Relaxed structures: Sc2Au2SnGe

One point defect at a time was put into Sc2Au2SnGe: Sc vacancy (site 1 of 2); Sn interstitial. The perfect cell has 24 atoms. Its lattice was held, and the atoms relaxed.

Sc2Au2SnGe (P-4m2), relaxed in r2SCAN+D3(BJ):
{"group": "P-4m2", "cell": {"a": 4.467, "c": 6.325}, "sites": [["Au", "2g", 0, 0.5, 0.2404], ["Ge", "1a", 0, 0, 0], ["Sc", "1b", 0.5, 0.5, 0], ["Sc", "1d", 0, 0, 0.5], ["Sn", "1c", 0.5, 0.5, 0.5]]}

A neutral Sc vacancy (site 1 of 2) in Sc2Au2SnGe (P-4m2), 24-atom cell, relaxed in r2SCAN:
{"group": "I-4m2", "cell": {"a": 8.982, "c": 12.715}, "sites": [["Au", "8i", 0, 0.2457, 0.8664], ["Au", "8i", 0, 0.2505, 0.3749], ["Ge", "2c", 0, 0.5, 0.25], ["Ge", "2d", 0, 0.5, 0.75], ["Ge", "4e", 0, 0, 0.2521], ["Sc", "2b", 0, 0, 0.5], ["Sc", "4f", 0, 0.5, 0.5045], ["Sc", "8h", 0.2457, 0.2543, 0.25], ["Sn", "8g", 0.2417, 0.2417, 0]]}

A neutral Sc vacancy (site 1 of 2) in Sc2Au2SnGe (P-4m2), 24-atom cell, relaxed in PBEsol:
{"group": "I-4m2", "cell": {"a": 8.923, "c": 12.631}, "sites": [["Au", "8i", 0, 0.2458, 0.8664], ["Au", "8i", 0, 0.2505, 0.3745], ["Ge", "2c", 0, 0.5, 0.25], ["Ge", "2d", 0, 0.5, 0.75], ["Ge", "4e", 0, 0, 0.2519], ["Sc", "2b", 0, 0, 0.5], ["Sc", "4f", 0, 0.5, 0.5042], ["Sc", "8h", 0.2458, 0.2542, 0.25], ["Sn", "8g", 0.2419, 0.2419, 0]]}

A neutral Sc vacancy (site 1 of 2) in Sc2Au2SnGe (P-4m2), 24-atom cell, relaxed in r2SCAN+D3(BJ):
{"group": "I-4m2", "cell": {"a": 8.935, "c": 12.649}, "sites": [["Au", "8i", 0, 0.2495, 0.1248], ["Au", "8i", 0, 0.255, 0.6167], ["Ge", "2a", 0, 0, 0], ["Ge", "2b", 0, 0, 0.5], ["Ge", "4f", 0, 0.5, 0.0019], ["Sc", "2c", 0, 0.5, 0.25], ["Sc", "4e", 0, 0, 0.2545], ["Sc", "8g", 0.2458, 0.2458, 0], ["Sn", "8h", 0.2417, 0.2583, 0.75]]}

A neutral Sn interstitial in Sc2Au2SnGe (P-4m2), 24-atom cell, relaxed in r2SCAN:
25
Lattice="-6.3511 0 -6.3511 6.3511 0 -6.3511 0 -6.3577 6.3511" pbc="T T T"
Au -1.518 -1.489 -7.956
Sn -3.109 -3.137 -6.413
Sc 0.061 -3.098 -6.412
Au -1.551 -4.749 -4.8
Au -4.63 -1.504 -4.807
Au 1.605 -1.489 -4.833
Ge 4.756 -1.338 -4.756
Sc -3.097 -3.104 -3.254
Ge -3.185 -6.255 -3.167
Sc 0.123 -6.309 -3.178
Sn -6.245 -3.154 -3.205
Sn 0.062 -3.137 -3.243
Sc 3.243 -3.138 -3.243
Au -4.654 -4.747 -1.697
Au -1.544 -1.504 -1.721
Au 1.648 -4.727 -1.648
Sn -6.224 -6.262 -0.127
Ge 0.06 -6.29 -0.06
Sc 3.178 -6.309 -0.123
Sn -3.146 -3.154 -0.106
Sc 0.052 -3.135 -0.052
Sc -3.058 -6.309 -0.032
Au -1.521 -4.775 1.521
Ge -3.096 -6.302 3.096
Sc 0.032 -6.309 3.058

A neutral Sn interstitial in Sc2Au2SnGe (P-4m2), 24-atom cell, relaxed in PBEsol:
25
Lattice="-6.3094 0 -6.3094 6.3094 0 -6.3094 0 -6.3157 6.3094" pbc="T T T"
Au -1.512 -1.463 -7.946
Sn -3.086 -3.094 -6.373
Sc 0.05 -3.054 -6.359
Au -1.543 -4.706 -4.767
Au -4.629 -1.484 -4.772
Au 1.637 -1.463 -4.798
Ge 4.719 -1.427 -4.719
Ge -3.152 -6.192 -3.158
Sc 0.111 -6.239 -3.173
Sc 3.208 -3.151 -3.208
Sn -6.196 -3.149 -3.176
Sc -3.068 -3.062 -3.241
Sn 0.063 -3.094 -3.224
Au -4.62 -4.722 -1.689
Au -1.537 -1.484 -1.681
Au 1.631 -4.713 -1.631
Ge 0.063 -6.261 -0.063
Sn -6.191 -6.203 -0.119
Sc 3.173 -6.239 -0.111
Sn -3.134 -3.149 -0.113
Sc 0.06 -3.124 -0.06
Sc -3.042 -6.279 -0.034
Au -1.507 -4.753 1.507
Sc 0.034 -6.279 3.042
Ge -3.079 -6.268 3.079

A neutral Sn interstitial in Sc2Au2SnGe (P-4m2), 24-atom cell, relaxed in r2SCAN+D3(BJ):
25
Lattice="-6.3178 0 -6.3178 6.3178 0 -6.3178 0 -6.3247 6.3178" pbc="T T T"
Au -1.512 -1.479 -7.918
Sn -3.091 -3.12 -6.379
Sc 0.06 -3.081 -6.377
Au -1.544 -4.727 -4.774
Au -4.606 -1.493 -4.782
Au 1.601 -1.479 -4.806
Ge 4.732 -1.344 -4.732
Sc 0.122 -6.274 -3.162
Ge -3.167 -6.223 -3.151
Sn -6.211 -3.138 -3.187
Sc -3.079 -3.085 -3.239
Sn 0.061 -3.12 -3.226
Sc 3.221 -3.125 -3.221
Au -4.628 -4.723 -1.689
Au -1.536 -1.493 -1.712
Au 1.638 -4.707 -1.638
Ge 0.058 -6.259 -0.058
Sc 3.162 -6.274 -0.122
Sn -6.191 -6.228 -0.126
Sn -3.131 -3.138 -0.107
Sc 0.055 -3.118 -0.055
Sc -3.043 -6.275 -0.033
Au -1.513 -4.748 1.513
Sc 0.033 -6.275 3.043
Ge -3.081 -6.268 3.081
